La5CoSb3 (P63/mcm)

The starting structure is that of La5CuBi3 (P63/mcm), with Cu replaced by Co, and Bi replaced by Sb.

Method
VASP relaxed the atoms and the lattice in PBE, with PBE PAW potentials (Co, Sb, La), a 520 eV cutoff, Gaussian smearing of 0.1 eV and 3×3×4 k-points along the computed cell's own vectors. The spins are collinear and spin–orbit coupling is left out, so no moment has an orbital part. An atom's moment is the part within a sphere round it, so the atoms' moments needn't add up to the cell's.

Computing times, on virtual CPUs of a shared Intel Xeon server
Method | k-points | Work | Runs | Total CPU time
PBE (VASP) | 3×3×4 | 1 cell of 18 atoms, relaxed | 3 | 2.8 h
A total includes any relaxation, mostly from another method's geometry, and further runs for band edges, spin states, other properties or references, whose cells and meshes can differ.

The PBE formation energy is against the pure elements, each relaxed by the same method, and has no fitted corrections. In a test on known compounds, such values lay typically 0.05 eV per atom from measured enthalpies, and over 0.18 in one case of ten. It doesn't show whether the crystal is stable against other compounds.

Structure
The crystal is hexagonal, P63/mcm (No. 193), with a = 9.562 Å, c = 6.839 Å. These and the sites are of the conventional cell, and the computed one has 18 atoms.

Element | Site | Position | Spin moment in PBE (μB)
Co | 2b | 0, 0, 0 | 0.00
Sb | 6g | 0, 0.3985, 1/4 | 0.00
La | 4d | 1/3, 2/3, 0 | 0.00
La | 6g | 0, 0.2360, 3/4 | 0.00

Results
Net spin moment of the 18-atom cell: PBE gives 0.04 μB
Formation energy: PBE gives −0.873 eV/atom
Volume: PBE gives 30.08 Å³ per atom

In PBE the state given has no atom with a moment of 0.1 μB or more, and no gap or one of under 0.1 eV. Its spins started with sizes of 2.5 μB on Co. The crystal was first relaxed from a start with parallel spins, and one other pattern of signs was then tried at that geometry. That ended with much the same moments as the first. An order that wasn't tried may lie lower. The relaxation kept the symmetry of the atoms and their starting spins. Any distortions of under 0.02 Å were then averaged out.